Relaxed structures: TiNb2TaC4

One point defect at a time was put into TiNb2TaC4: Nb vacancy (site 1 of 2); Nb-on-Ta antisite. The perfect cell has 32 atoms. Its lattice was held, and the atoms relaxed.

A neutral Nb vacancy (site 1 of 2) in TiNb2TaC4 (P2/m), 32-atom cell, relaxed in PBE (VASP):
{"group": "C2/m", "cell": {"a": 10.886, "b": 12.578, "c": 6.292, "beta": 125.19}, "sites": [["C", "4i", 0.2458, 0.5, 0.2448], ["C", "4i", 0.2463, 0, 0.2451], ["C", "8j", 0.0002, 0.1296, 0.7574], ["C", "8j", 0.0008, 0.376, 0.7542], ["C", "8j", 0.248, 0.2505, 0.2467], ["Nb", "2d", 0, 0.5, 0.5], ["Nb", "4h", 0, 0.2486, 0.5], ["Nb", "8j", 0.2417, 0.123, 0.4943], ["Ta", "8j", 0.2423, 0.1232, 0.9898], ["Ti", "2a", 0, 0, 0], ["Ti", "2b", 0, 0.5, 0], ["Ti", "4g", 0, 0.2574, 0]]}

A neutral Nb-on-Ta antisite in TiNb2TaC4 (P2/m), 32-atom cell, relaxed in PBE (VASP):
{"group": "C2/m", "cell": {"a": 10.886, "b": 12.578, "c": 6.292, "beta": 125.19}, "sites": [["C", "4i", 0.2492, 0.5, 0.2449], ["C", "4i", 0.2497, 0.5, 0.754], ["C", "8j", 0.0022, 0.375, 0.754], ["C", "8j", 0.0024, 0.1256, 0.7532], ["C", "8j", 0.2491, 0.2499, 0.245], ["Nb", "2a", 0, 0, 0], ["Nb", "2c", 0, 0, 0.5], ["Nb", "2d", 0, 0.5, 0.5], ["Nb", "4h", 0, 0.2503, 0.5], ["Nb", "8j", 0.2492, 0.1248, 0.4989], ["Ta", "2b", 0, 0.5, 0], ["Ta", "4g", 0, 0.2499, 0], ["Ti", "8j", 0.2493, 0.1248, 0.9992]]}
